Relaxed structures: TaMo3

One point defect at a time was put into TaMo3: Ta-on-Mo antisite; Ta vacancy. The perfect cell has 32 atoms. Its lattice was held, and the atoms relaxed.

A neutral Ta-on-Mo antisite in TaMo3 (R-3m), 32-atom cell, relaxed in PBEsol (VASP):
{"group": "C2/m", "cell": {"a": 15.46, "b": 8.926, "c": 8.974, "beta": 125.05}, "sites": [["Mo", "2a", 0, 0, 0], ["Mo", "4e", 0.25, 0.25, 0], ["Mo", "4f", 0.25, 0.25, 0.5], ["Mo", "4i", 0.1246, 0, 0.3741], ["Mo", "4i", 0.1257, 0.5, 0.8774], ["Mo", "4i", 0.2498, 0, 0.7503], ["Mo", "8j", 0.0001, 0.25, 0.25], ["Mo", "8j", 0.1247, 0.2493, 0.1245], ["Mo", "8j", 0.1259, 0.2484, 0.6258], ["Ta", "2b", 0, 0.5, 0], ["Ta", "2c", 0, 0, 0.5], ["Ta", "2d", 0, 0.5, 0.5], ["Ta", "4i", 0.1248, 0, 0.8752], ["Ta", "4i", 0.1267, 0.5, 0.3736], ["Ta", "4i", 0.2498, 0.5, 0.7496]]}

A neutral Ta vacancy in TaMo3 (R-3m), 32-atom cell, relaxed in PBEsol (VASP):
{"group": "R-3m", "cell": {"a": 8.926, "c": 22.041}, "sites": [["Mo", "9d", 0, 0.5, 0.5], ["Mo", "9e", 0, 0.5, 0], ["Mo", "18h", 0.0001, 0.5, 0.2508], ["Mo", "18h", 0.0026, 0.5013, 0.8747], ["Mo", "18h", 0.0043, 0.5021, 0.6258], ["Ta", "3b", 0, 0, 0.5], ["Ta", "6c", 0, 0, 0.1199], ["Ta", "6c", 0, 0, 0.2495], ["Ta", "6c", 0, 0, 0.3747]]}
